Relaxed structures: As2Se3

A uniaxial stress strained As2Se3 along [001]. Positive strain is tensile. The atoms and the rest of the lattice relaxed, so that the only stress is the imposed one.

As2Se3 (P21/c), -1% uniaxial strain along [001], relaxed in r2SCAN+D3(BJ) (our DFT code):
{"group": "P2_1/c", "cell": {"a": 4.359, "b": 10.014, "c": 12.653, "beta": 109.11}, "sites": [["As", "4e", 0.1071, 0.675, 0.9898], ["As", "4e", 0.3751, 0.6974, 0.2652], ["Se", "4e", 0.1306, 0.1207, 0.0966], ["Se", "4e", 0.3145, 0.5912, 0.8462], ["Se", "4e", 0.4431, 0.2027, 0.879]]}

As2Se3 (P21/c), -1% uniaxial strain along [001], relaxed in rVV10 (our DFT code):
{"group": "P2_1/c", "cell": {"a": 4.33, "b": 10.029, "c": 12.943, "beta": 108.57}, "sites": [["As", "4e", 0.0904, 0.6728, 0.9878], ["As", "4e", 0.3564, 0.6937, 0.2633], ["Se", "4e", 0.137, 0.1153, 0.097], ["Se", "4e", 0.3071, 0.5875, 0.8431], ["Se", "4e", 0.4441, 0.2039, 0.8802]]}

As2Se3 (P21/c), -1% uniaxial strain along [001], relaxed in r2SCAN+rVV10 (our DFT code):
{"group": "P2_1/c", "cell": {"a": 4.348, "b": 10.015, "c": 12.67, "beta": 109.06}, "sites": [["As", "4e", 0.1058, 0.6749, 0.99], ["As", "4e", 0.3732, 0.6975, 0.2652], ["Se", "4e", 0.1314, 0.1205, 0.0965], ["Se", "4e", 0.3139, 0.5908, 0.8463], ["Se", "4e", 0.4431, 0.2024, 0.8788]]}

As2Se3 (P21/c), -1% uniaxial strain along [001], relaxed in HSE06+D3(BJ) (our DFT code):
{"group": "P2_1/c", "cell": {"a": 4.131, "b": 9.654, "c": 12.508, "beta": 108.33}, "sites": [["As", "4e", 0.099, 0.6714, 0.9906], ["As", "4e", 0.3609, 0.6963, 0.2627], ["Se", "4e", 0.1286, 0.1166, 0.0976], ["Se", "4e", 0.3181, 0.5839, 0.8456], ["Se", "4e", 0.4336, 0.1994, 0.88]]}

As2Se3 (P21/c), -1% uniaxial strain along [001], relaxed in LDA (CP2K) (doubtful: it relaxed to a cell whose proportions differ from the given one's by over 8%):
{"group": "P2_1/c", "cell": {"a": 3.971, "b": 9.602, "c": 12.599, "beta": 107.42}, "sites": [["As", "4e", 0.0699, 0.6673, 0.9846], ["As", "4e", 0.3357, 0.6904, 0.258], ["Se", "4e", 0.122, 0.1117, 0.1021], ["Se", "4e", 0.3288, 0.5816, 0.84], ["Se", "4e", 0.4279, 0.2033, 0.8858]]}

As2Se3 (P21/c), -2% uniaxial strain along [001], relaxed in r2SCAN+D3(BJ) (our DFT code):
{"group": "P2_1/c", "cell": {"a": 4.387, "b": 10.043, "c": 12.529, "beta": 109.04}, "sites": [["As", "4e", 0.1006, 0.6739, 0.9903], ["As", "4e", 0.3688, 0.6971, 0.2663], ["Se", "4e", 0.1385, 0.122, 0.0951], ["Se", "4e", 0.3056, 0.5911, 0.8453], ["Se", "4e", 0.4505, 0.2042, 0.8793]]}

As2Se3 (P21/c), -2% uniaxial strain along [001], relaxed in rVV10 (our DFT code):
{"group": "P2_1/c", "cell": {"a": 4.354, "b": 10.052, "c": 12.816, "beta": 108.47}, "sites": [["As", "4e", 0.0926, 0.6721, 0.9888], ["As", "4e", 0.3587, 0.6944, 0.2639], ["Se", "4e", 0.1364, 0.1167, 0.0963], ["Se", "4e", 0.3073, 0.5869, 0.8428], ["Se", "4e", 0.4433, 0.2037, 0.8807]]}

As2Se3 (P21/c), -2% uniaxial strain along [001], relaxed in r2SCAN+rVV10 (our DFT code):
{"group": "P2_1/c", "cell": {"a": 4.373, "b": 10.04, "c": 12.545, "beta": 108.96}, "sites": [["As", "4e", 0.1014, 0.6739, 0.9906], ["As", "4e", 0.3692, 0.6973, 0.2661], ["Se", "4e", 0.1368, 0.1217, 0.0953], ["Se", "4e", 0.3075, 0.5906, 0.8455], ["Se", "4e", 0.4481, 0.2036, 0.8793]]}

As2Se3 (P21/c), -2% uniaxial strain along [001], relaxed in HSE06+D3(BJ) (our DFT code):
{"group": "P2_1/c", "cell": {"a": 4.147, "b": 9.666, "c": 12.384, "beta": 108.21}, "sites": [["As", "4e", 0.0993, 0.6708, 0.9916], ["As", "4e", 0.361, 0.6968, 0.2634], ["Se", "4e", 0.1295, 0.1175, 0.097], ["Se", "4e", 0.3177, 0.5831, 0.8455], ["Se", "4e", 0.4339, 0.1992, 0.8804]]}

As2Se3 (P21/c), -2% uniaxial strain along [001], relaxed in LDA (CP2K) (doubtful: it relaxed to a cell whose proportions differ from the given one's by over 8%):
{"group": "P2_1/c", "cell": {"a": 3.99, "b": 9.632, "c": 12.474, "beta": 107.38}, "sites": [["As", "4e", 0.0702, 0.6668, 0.9859], ["As", "4e", 0.3344, 0.6914, 0.2587], ["Se", "4e", 0.1257, 0.113, 0.101], ["Se", "4e", 0.326, 0.581, 0.8403], ["Se", "4e", 0.4305, 0.2026, 0.8858]]}

As2Se3 (P21/c), -3% uniaxial strain along [001], relaxed in r2SCAN+D3(BJ) (our DFT code):
{"group": "P2_1/c", "cell": {"a": 4.422, "b": 10.067, "c": 12.399, "beta": 108.98}, "sites": [["As", "4e", 0.0955, 0.6727, 0.9909], ["As", "4e", 0.3647, 0.6965, 0.2674], ["Se", "4e", 0.1442, 0.1232, 0.0935], ["Se", "4e", 0.298, 0.5912, 0.8442], ["Se", "4e", 0.4562, 0.206, 0.8796]]}

As2Se3 (P21/c), -3% uniaxial strain along [001], relaxed in rVV10 (our DFT code):
{"group": "P2_1/c", "cell": {"a": 4.38, "b": 10.083, "c": 12.683, "beta": 108.39}, "sites": [["As", "4e", 0.0856, 0.6712, 0.9891], ["As", "4e", 0.3521, 0.6936, 0.2646], ["Se", "4e", 0.1448, 0.1176, 0.0948], ["Se", "4e", 0.2973, 0.5873, 0.8414], ["Se", "4e", 0.4506, 0.2053, 0.8811]]}

As2Se3 (P21/c), -3% uniaxial strain along [001], relaxed in r2SCAN+rVV10 (our DFT code):
{"group": "P2_1/c", "cell": {"a": 4.406, "b": 10.07, "c": 12.416, "beta": 108.91}, "sites": [["As", "4e", 0.0965, 0.6728, 0.991], ["As", "4e", 0.365, 0.6967, 0.2671], ["Se", "4e", 0.1426, 0.1229, 0.0938], ["Se", "4e", 0.3, 0.5907, 0.8442], ["Se", "4e", 0.4537, 0.2053, 0.8797]]}

As2Se3 (P21/c), -3% uniaxial strain along [001], relaxed in HSE06+D3(BJ) (our DFT code):
{"group": "P2_1/c", "cell": {"a": 4.169, "b": 9.694, "c": 12.256, "beta": 108.13}, "sites": [["As", "4e", 0.0956, 0.6701, 0.9923], ["As", "4e", 0.3571, 0.697, 0.2642], ["Se", "4e", 0.1349, 0.1186, 0.0959], ["Se", "4e", 0.3122, 0.5828, 0.845], ["Se", "4e", 0.4384, 0.1998, 0.8807]]}

As2Se3 (P21/c), -3% uniaxial strain along [001], relaxed in LDA (CP2K) (doubtful: it relaxed to a cell whose proportions differ from the given one's by over 8%):
{"group": "P2_1/c", "cell": {"a": 4.011, "b": 9.665, "c": 12.343, "beta": 107.35}, "sites": [["As", "4e", 0.0658, 0.6663, 0.9868], ["As", "4e", 0.3287, 0.6917, 0.2594], ["Se", "4e", 0.1333, 0.114, 0.0996], ["Se", "4e", 0.3185, 0.581, 0.8399], ["Se", "4e", 0.4367, 0.2027, 0.8857]]}

As2Se3 (P21/c), -3% uniaxial strain along [001], other dimensions held, relaxed in r2SCAN+D3(BJ) (our DFT code):
{"group": "P2_1/c", "cell": {"a": 4.327, "b": 9.997, "c": 12.4, "beta": 108.79}, "sites": [["As", "4e", 0.098, 0.6728, 0.9912], ["As", "4e", 0.3638, 0.6976, 0.2658], ["Se", "4e", 0.139, 0.1216, 0.0948], ["Se", "4e", 0.3048, 0.5888, 0.8447], ["Se", "4e", 0.4474, 0.2031, 0.8798]]}

As2Se3 (P21/c), -3% uniaxial strain along [001], other dimensions held, relaxed in rVV10 (our DFT code):
{"group": "P2_1/c", "cell": {"a": 4.299, "b": 10.01, "c": 12.685, "beta": 108.21}, "sites": [["As", "4e", 0.0841, 0.671, 0.9894], ["As", "4e", 0.3481, 0.694, 0.2636], ["Se", "4e", 0.1428, 0.1161, 0.0957], ["Se", "4e", 0.301, 0.5853, 0.8419], ["Se", "4e", 0.4459, 0.2032, 0.8811]]}

As2Se3 (P21/c), -3% uniaxial strain along [001], other dimensions held, relaxed in r2SCAN+rVV10 (our DFT code):
{"group": "P2_1/c", "cell": {"a": 4.313, "b": 10.004, "c": 12.417, "beta": 108.72}, "sites": [["As", "4e", 0.0977, 0.6728, 0.9913], ["As", "4e", 0.3631, 0.6976, 0.2656], ["Se", "4e", 0.1384, 0.1215, 0.0949], ["Se", "4e", 0.3055, 0.5885, 0.8447], ["Se", "4e", 0.446, 0.2027, 0.8798]]}

As2Se3 (P21/c), -3% uniaxial strain along [001], other dimensions held, relaxed in HSE06+D3(BJ) (our DFT code):
{"group": "P2_1/c", "cell": {"a": 4.102, "b": 9.632, "c": 12.258, "beta": 107.94}, "sites": [["As", "4e", 0.0951, 0.6697, 0.9923], ["As", "4e", 0.3549, 0.697, 0.2631], ["Se", "4e", 0.1318, 0.1174, 0.0967], ["Se", "4e", 0.3159, 0.5813, 0.8449], ["Se", "4e", 0.4334, 0.1983, 0.8811]]}

As2Se3 (P21/c), -3% uniaxial strain along [001], other dimensions held, relaxed in LDA (CP2K) (doubtful: it relaxed to a cell whose proportions differ from the given one's by over 8%):
{"group": "P2_1/c", "cell": {"a": 3.942, "b": 9.576, "c": 12.348, "beta": 106.94}, "sites": [["As", "4e", 0.0602, 0.6659, 0.9865], ["As", "4e", 0.324, 0.6905, 0.2584], ["Se", "4e", 0.1315, 0.1119, 0.1009], ["Se", "4e", 0.3233, 0.5798, 0.8398], ["Se", "4e", 0.4328, 0.2016, 0.8866]]}
